Relaxed structures: ZnAl2S2Se2

In ZnAl2S2Se2, every Al atom was replaced by Sc, Ga or In. Each began in the structure of ZnAl2S2Se2, and the atoms and the lattice relaxed within its symmetry.

ZnSc2S2Se2 (Cmm2), held on the lattice of ZnAl2S2Se2, relaxed in LDA (VASP):
{"group": "Cmm2", "cell": {"a": 7.362, "b": 7.498, "c": 5.366}, "sites": [["S", "4e", 0, 0.2655, 0.7858], ["Sc", "4c", 0.25, 0.25, 0.5098], ["Se", "4d", 0.2193, 0.5, 0.2088], ["Zn", "2a", 0, 0, 0.9912]]}
